Relaxed structures: LaYO3

In LaYO3, a fraction x of the Y atoms was replaced by Sc. Every composition used one cell of 10 atoms with 2 of these sites, and the atoms and the lattice relaxed.

LaYO3 (R-3), relaxed in LDA (Quantum ESPRESSO):
{"group": "R-3", "cell": {"a": 5.915, "c": 15.144}, "sites": [["La", "6c", 0, 0, 0.1331], ["O", "18f", 0.0212, 0.7235, 0.2524], ["Y", "6c", 0, 0, 0.3549]]}

LaYO3 (R-3), relaxed in LAK (VASP):
{"group": "R-3", "cell": {"a": 6.026, "c": 15.743}, "sites": [["La", "6c", 0, 0, 0.1339], ["O", "18f", 0.0187, 0.7181, 0.2532], ["Y", "6c", 0, 0, 0.3537]]}

LaYO3 (R-3), relaxed in r2SCANh (our DFT code):
{"group": "R-3", "cell": {"a": 5.977, "c": 15.495}, "sites": [["La", "6c", 0, 0, 0.1336], ["O", "18f", 0.0196, 0.2994, 0.253], ["Y", "6c", 0, 0, 0.3538]]}

La2YScO6 (R3), relaxed in HSE06 (our DFT code):
{"group": "R3", "cell": {"a": 5.834, "c": 15.377}, "sites": [["La", "3a", 0, 0, 0.1307], ["La", "3a", 0, 0, 0.8665], ["O", "9b", 0.013, 0.7236, 0.2559], ["O", "9b", 0.0561, 0.3467, 0.413], ["Sc", "3a", 0, 0, 0.3491], ["Y", "3a", 0, 0, 0.647]]}

La2YScO6 (R3), relaxed in PBEsol (our DFT code):
{"group": "R3", "cell": {"a": 5.819, "c": 15.181}, "sites": [["La", "3a", 0, 0, 0.1302], ["La", "3a", 0, 0, 0.8668], ["O", "9b", 0.0145, 0.726, 0.2553], ["O", "9b", 0.0589, 0.3475, 0.4137], ["Sc", "3a", 0, 0, 0.35], ["Y", "3a", 0, 0, 0.6459]]}

La2YScO6 (R3), relaxed in LDA (Quantum ESPRESSO):
{"group": "R3", "cell": {"a": 5.78, "c": 15.004}, "sites": [["La", "3a", 0, 0, 0.1296], ["La", "3a", 0, 0, 0.8672], ["O", "9b", 0.0159, 0.7281, 0.2552], ["O", "9b", 0.0609, 0.3476, 0.414], ["Sc", "3a", 0, 0, 0.3502], ["Y", "3a", 0, 0, 0.6455]]}

La2YScO6 (R3), relaxed in LAK (VASP):
{"group": "R3", "cell": {"a": 5.893, "c": 15.577}, "sites": [["La", "3a", 0, 0, 0.1332], ["La", "3a", 0, 0, 0.8699], ["O", "9b", 0.0124, 0.3881, 0.9205], ["O", "9b", 0.0559, 0.6794, 0.4105], ["Sc", "3a", 0, 0, 0.6508], ["Y", "3a", 0, 0, 0.3531]]}

La2YScO6 (R3), relaxed in r2SCANh (our DFT code):
{"group": "R3", "cell": {"a": 5.842, "c": 15.34}, "sites": [["La", "3a", 0, 0, 0.1331], ["La", "3a", 0, 0, 0.8699], ["O", "9b", 0.013, 0.3907, 0.9202], ["O", "9b", 0.058, 0.6805, 0.4108], ["Sc", "3a", 0, 0, 0.6506], ["Y", "3a", 0, 0, 0.3534]]}

LaScO3 (R-3), relaxed in HSE06 (our DFT code):
{"group": "R-3", "cell": {"a": 5.681, "c": 15.364}, "sites": [["La", "6c", 0, 0, 0.1297], ["O", "18f", 0.0219, 0.627, 0.923], ["Sc", "6c", 0, 0, 0.3473]]}

LaScO3 (R-3), relaxed in PBEsol (our DFT code):
{"group": "R-3", "cell": {"a": 5.661, "c": 15.195}, "sites": [["La", "6c", 0, 0, 0.1295], ["O", "18f", 0.0222, 0.6241, 0.9221], ["Sc", "6c", 0, 0, 0.348]]}

LaScO3 (R-3), relaxed in LDA (Quantum ESPRESSO):
{"group": "R-3", "cell": {"a": 5.617, "c": 15.041}, "sites": [["La", "6c", 0, 0, 0.1291], ["O", "18f", 0.0223, 0.4008, 0.9218], ["Sc", "6c", 0, 0, 0.3481]]}

LaScO3 (R-3), relaxed in LAK (VASP):
{"group": "R-3", "cell": {"a": 5.738, "c": 15.575}, "sites": [["La", "6c", 0, 0, 0.1293], ["O", "18f", 0.0213, 0.3937, 0.9232], ["Sc", "6c", 0, 0, 0.3473]]}
